Relaxed structures: CaRu2BGe2

In CaRu2BGe2, every Ge atom was replaced by Si or Pb. Each began in the structure of CaRu2BGe2, and the atoms and the lattice relaxed within its symmetry.

CaRu2BGe2 (P4/mmm), relaxed in r2SCAN (our DFT code):
{"group": "P4/mmm", "cell": {"a": 4.147, "c": 5.507}, "sites": [["B", "1b", 0, 0, 0.5], ["Ca", "1a", 0, 0, 0], ["Ge", "2h", 0.5, 0.5, 0.2261], ["Ru", "2e", 0, 0.5, 0.5]]}

CaRu2BGe2 (P4/mmm), relaxed in LAK (VASP):
{"group": "P4/mmm", "cell": {"a": 4.192, "c": 5.56}, "sites": [["B", "1b", 0, 0, 0.5], ["Ca", "1a", 0, 0, 0], ["Ge", "2h", 0.5, 0.5, 0.2258], ["Ru", "2e", 0, 0.5, 0.5]]}

CaRu2BSi2 (P4/mmm), relaxed in PBEsol (our DFT code):
{"group": "P4/mmm", "cell": {"a": 4.092, "c": 5.279}, "sites": [["B", "1b", 0, 0, 0.5], ["Ca", "1a", 0, 0, 0], ["Ru", "2e", 0, 0.5, 0.5], ["Si", "2h", 0.5, 0.5, 0.2267]]}

CaRu2BPb2 (P4/mmm), unstable to distortion according to a learned potential, relaxed in PBEsol (our DFT code):
{"group": "P4/mmm", "cell": {"a": 4.225, "c": 6.476}, "sites": [["B", "1b", 0, 0, 0.5], ["Ca", "1a", 0, 0, 0], ["Pb", "2h", 0.5, 0.5, 0.2318], ["Ru", "2e", 0, 0.5, 0.5]]}

CaRu2BPb2 (P4/mmm), unstable to distortion according to a learned potential, relaxed in LAK (VASP):
{"group": "P4/mmm", "cell": {"a": 4.297, "c": 6.72}, "sites": [["B", "1b", 0, 0, 0.5], ["Ca", "1a", 0, 0, 0], ["Pb", "2h", 0.5, 0.5, 0.2355], ["Ru", "2e", 0, 0.5, 0.5]]}

CaRu2BPb2 (P4/mmm), held on the lattice of CaRu2BGe2, relaxed in r2SCAN (our DFT code):
{"group": "P4/mmm", "cell": {"a": 4.147, "c": 5.507}, "sites": [["B", "1b", 0, 0, 0.5], ["Ca", "1a", 0, 0, 0], ["Pb", "2h", 0.5, 0.5, 0.2255], ["Ru", "2e", 0, 0.5, 0.5]]}

CaRu2BPb2 (P4/mmm), held on the lattice of CaRu2BGe2, relaxed in PBEsol (our DFT code):
{"group": "P4/mmm", "cell": {"a": 4.127, "c": 5.475}, "sites": [["B", "1b", 0, 0, 0.5], ["Ca", "1a", 0, 0, 0], ["Pb", "2h", 0.5, 0.5, 0.2252], ["Ru", "2e", 0, 0.5, 0.5]]}
